Relaxed structures: In5N3As2

In In5N3As2, every As atom was replaced by P or Sb. Each began in the structure of In5N3As2, and the atoms and the lattice relaxed within its symmetry.

In5N3As2 (R-3m), relaxed in HSE06:
{"group": "R-3m", "cell": {"a": 3.475, "c": 46.869}, "sites": [["As", "6c", 0, 0, 0.2928], ["In", "3a", 0, 0, 0], ["In", "6c", 0, 0, 0.1944], ["In", "6c", 0, 0, 0.4166], ["N", "3b", 0, 0, 0.5], ["N", "6c", 0, 0, 0.1103]]}

In5N3As2 (R-3m), relaxed in HISS:
{"group": "R-3m", "cell": {"a": 3.468, "c": 45.97}, "sites": [["As", "6c", 0, 0, 0.293], ["In", "3a", 0, 0, 0], ["In", "6c", 0, 0, 0.1946], ["In", "6c", 0, 0, 0.4158], ["N", "3b", 0, 0, 0.5], ["N", "6c", 0, 0, 0.11]]}

In5N3P2 (R-3m), relaxed in HSE06:
{"group": "R-3m", "cell": {"a": 3.483, "c": 44.25}, "sites": [["In", "3a", 0, 0, 0], ["In", "6c", 0, 0, 0.196], ["In", "6c", 0, 0, 0.4117], ["N", "3b", 0, 0, 0.5], ["N", "6c", 0, 0, 0.1077], ["P", "6c", 0, 0, 0.2946]]}

In5N3P2 (R-3m), relaxed in HISS:
{"group": "R-3m", "cell": {"a": 3.459, "c": 43.869}, "sites": [["In", "3a", 0, 0, 0], ["In", "6c", 0, 0, 0.196], ["In", "6c", 0, 0, 0.4116], ["N", "3b", 0, 0, 0.5], ["N", "6c", 0, 0, 0.1078], ["P", "6c", 0, 0, 0.2945]]}

In5N3Sb2 (R-3m), unstable to distortion according to a learned potential, relaxed in r2SCAN:
{"group": "R-3m", "cell": {"a": 3.342, "c": 58.01}, "sites": [["In", "3a", 0, 0, 0], ["In", "6c", 0, 0, 0.1897], ["In", "6c", 0, 0, 0.4306], ["N", "3b", 0, 0, 0.5], ["N", "6c", 0, 0, 0.1202], ["Sb", "6c", 0, 0, 0.2795]]}

In5N3Sb2 (R-3m), unstable to distortion according to a learned potential, relaxed in HSE06:
{"group": "R-3m", "cell": {"a": 3.329, "c": 57.577}, "sites": [["In", "3a", 0, 0, 0], ["In", "6c", 0, 0, 0.1898], ["In", "6c", 0, 0, 0.4303], ["N", "3b", 0, 0, 0.5], ["N", "6c", 0, 0, 0.12], ["Sb", "6c", 0, 0, 0.2803]]}

In5N3Sb2 (R-3m), unstable to distortion according to a learned potential, relaxed in HISS:
{"group": "R-3m", "cell": {"a": 3.305, "c": 57.484}, "sites": [["In", "3a", 0, 0, 0], ["In", "6c", 0, 0, 0.1896], ["In", "6c", 0, 0, 0.4306], ["N", "3b", 0, 0, 0.5], ["N", "6c", 0, 0, 0.1204], ["Sb", "6c", 0, 0, 0.2795]]}

In5N3Sb2 (R-3m), held on the lattice of In5N3As2, relaxed in PBEsol:
{"group": "R-3m", "cell": {"a": 3.463, "c": 47.184}, "sites": [["In", "3a", 0, 0, 0], ["In", "6c", 0, 0, 0.1926], ["In", "6c", 0, 0, 0.4221], ["N", "3b", 0, 0, 0.5], ["N", "6c", 0, 0, 0.1138], ["Sb", "6c", 0, 0, 0.2898]]}

In5N3Sb2 (R-3m), held on the lattice of In5N3As2, relaxed in r2SCAN:
{"group": "R-3m", "cell": {"a": 3.503, "c": 46.538}, "sites": [["In", "3a", 0, 0, 0], ["In", "6c", 0, 0, 0.1927], ["In", "6c", 0, 0, 0.4217], ["N", "3b", 0, 0, 0.5], ["N", "6c", 0, 0, 0.1136], ["Sb", "6c", 0, 0, 0.2902]]}

In5N3Sb2 (R-3m), held on the lattice of In5N3As2, relaxed in HSE06:
{"group": "R-3m", "cell": {"a": 3.476, "c": 46.855}, "sites": [["In", "3a", 0, 0, 0], ["In", "6c", 0, 0, 0.1926], ["In", "6c", 0, 0, 0.422], ["N", "3b", 0, 0, 0.5], ["N", "6c", 0, 0, 0.1139], ["Sb", "6c", 0, 0, 0.2899]]}

In5N3Sb2 (R-3m), held on the lattice of In5N3As2, relaxed in HISS:
{"group": "R-3m", "cell": {"a": 3.47, "c": 45.931}, "sites": [["In", "3a", 0, 0, 0], ["In", "6c", 0, 0, 0.1927], ["In", "6c", 0, 0, 0.4215], ["N", "3b", 0, 0, 0.5], ["N", "6c", 0, 0, 0.1138], ["Sb", "6c", 0, 0, 0.2903]]}
